Relaxed structures: HfO2

Biaxial strain was applied to HfO2 in the (010) plane. Positive strain is tensile. The atoms and the rest of the lattice relaxed, so that the only stress is the imposed one.

HfO2 (Pca21), relaxed in WC (SIESTA):
{"group": "Pca2_1", "cell": {"a": 5.216, "b": 5.014, "c": 5.035}, "sites": [["Hf", "4a", 0.0321, 0.267, 0.242], ["O", "4a", 0.1327, 0.0717, 0.8804], ["O", "4a", 0.2338, 0.5401, 0.4906]]}

HfO2 (Pca21), +0.8% biaxial strain in the (010) plane, relaxed in PBEsol (VASP):
{"group": "Pca2_1", "cell": {"a": 5.246, "b": 4.969, "c": 5.061}, "sites": [["Hf", "4a", 0.0341, 0.268, 0.241], ["O", "4a", 0.1333, 0.0704, 0.8808], ["O", "4a", 0.2328, 0.5403, 0.4912]]}

HfO2 (Pca21), +0.8% biaxial strain in the (010) plane, relaxed in WC (SIESTA):
{"group": "Pca2_1", "cell": {"a": 5.258, "b": 4.986, "c": 5.075}, "sites": [["Hf", "4a", 0.0329, 0.2671, 0.2408], ["O", "4a", 0.1341, 0.0698, 0.8817], ["O", "4a", 0.2313, 0.5396, 0.4906]]}

HfO2 (Pca21), +1.6% biaxial strain in the (010) plane, relaxed in PBEsol (VASP):
{"group": "Pca2_1", "cell": {"a": 5.288, "b": 4.942, "c": 5.101}, "sites": [["Hf", "4a", 0.0351, 0.2681, 0.2398], ["O", "4a", 0.1343, 0.0686, 0.8818], ["O", "4a", 0.23, 0.5395, 0.4914]]}

HfO2 (Pca21), +1.6% biaxial strain in the (010) plane, relaxed in WC (SIESTA):
{"group": "Pca2_1", "cell": {"a": 5.3, "b": 4.959, "c": 5.116}, "sites": [["Hf", "4a", 0.0338, 0.267, 0.2394], ["O", "4a", 0.1353, 0.0679, 0.8829], ["O", "4a", 0.2284, 0.5387, 0.4907]]}

HfO2 (Pca21), +2.4% biaxial strain in the (010) plane, relaxed in PBEsol (VASP):
{"group": "Pca2_1", "cell": {"a": 5.33, "b": 4.917, "c": 5.142}, "sites": [["Hf", "4a", 0.0363, 0.2679, 0.2382], ["O", "4a", 0.1351, 0.0666, 0.8827], ["O", "4a", 0.2265, 0.538, 0.492]]}

HfO2 (Pca21), +2.4% biaxial strain in the (010) plane, relaxed in WC (SIESTA):
{"group": "Pca2_1", "cell": {"a": 5.341, "b": 4.933, "c": 5.156}, "sites": [["Hf", "4a", 0.0349, 0.2668, 0.2378], ["O", "4a", 0.1362, 0.0657, 0.884], ["O", "4a", 0.2247, 0.5371, 0.4912]]}

HfO2 (Pca21), +2.4% biaxial strain in the (010) plane, other dimensions held, relaxed in PBEsol (VASP):
{"group": "Pca2_1", "cell": {"a": 5.33, "b": 4.998, "c": 5.142}, "sites": [["Hf", "4a", 0.0354, 0.266, 0.2363], ["O", "4a", 0.1372, 0.0629, 0.8861], ["O", "4a", 0.2224, 0.5332, 0.4905]]}

HfO2 (Pca21), +2.4% biaxial strain in the (010) plane, other dimensions held, relaxed in WC (SIESTA):
{"group": "Pca2_1", "cell": {"a": 5.341, "b": 5.014, "c": 5.156}, "sites": [["Hf", "4a", 0.0338, 0.265, 0.2358], ["O", "4a", 0.1384, 0.0618, 0.8876], ["O", "4a", 0.2204, 0.5323, 0.4896]]}
